Computed properties of In9Ga3Se9TeS2 (P31m)

This crystal was derived from In3GaSe3S (P3m1; itself made from InSe by substitution) by replacing 33.3% of the S by Te in an ordered pattern.

How was it computed?
PBE+D3(BJ): plane-wave DFT (VASP), gave the structure
HSE06@PBE: hybrid DFT (GPAW), at the PBE+D3(BJ) geometry

Computing times, on virtual CPUs of a shared server
Method | k-points | One run
PBE+D3(BJ) (VASP) | 4×4×1 | not given
r2SCAN+D3(BJ) (GPAW) | 4×4×1 | 35 min on 8 CPUs
HSE06@PBE (GPAW) | 2×2×1 | 2.6 min on 6 CPUs
One run is the wall time to compute the 24-atom cell from scratch, at fixed geometry with those k-points, plus any analysis of its bands, orbitals and charges, which differs between methods.

Spin-orbit coupling is left out of the properties listed below, though the crystal holds Te. The formation energy's elemental references include the S8 molecule.

What does the calculation predict?
Property | PBE+D3(BJ) | HSE06@PBE
Band gap (eV) | 0.36 | 0.99
Formation energy (eV/atom) | −0.478 | n/a
Volume per atom (Å³) | 28.06 | n/a

In PBE+D3(BJ) the gap is direct in this ordered cell.

What is known of its stability?
At 0 K, the machine-learned potential MACE-MPA-0+D3(BJ) finds no imaginary vibration at the zone centre. Its PBE+D3(BJ) energy of mixing from In3GaSe3S and In3GaSe3Te in the P3m1 structure is −4 meV/atom.

Where are the atoms?
data_In9Ga3Se9TeS2
_symmetry_space_group_name_H-M 'P31m'
_symmetry_Int_Tables_number 157
_cell_length_a 6.857
_cell_length_b 6.857
_cell_length_c 16.54
_cell_angle_alpha 90
_cell_angle_beta 90
_cell_angle_gamma 120
loop_
_atom_site_label
_atom_site_fract_x
_atom_site_fract_y
_atom_site_fract_z
Te1 0 0 0.3353
S1 0.3333 0.6667 0.3546
Ga1 0 0.3374 0.5849
Se1 0 0.664 0.162
Se2 0 0.6682 0.8326
Se3 0 0 0.6484
Se4 0.3333 0.6667 0.6531
In1 0 0.3474 0.4262
In2 0 0 0.0829
In3 0.3333 0.6667 0.0808
In4 0 0 0.9143
In5 0.3333 0.6667 0.9125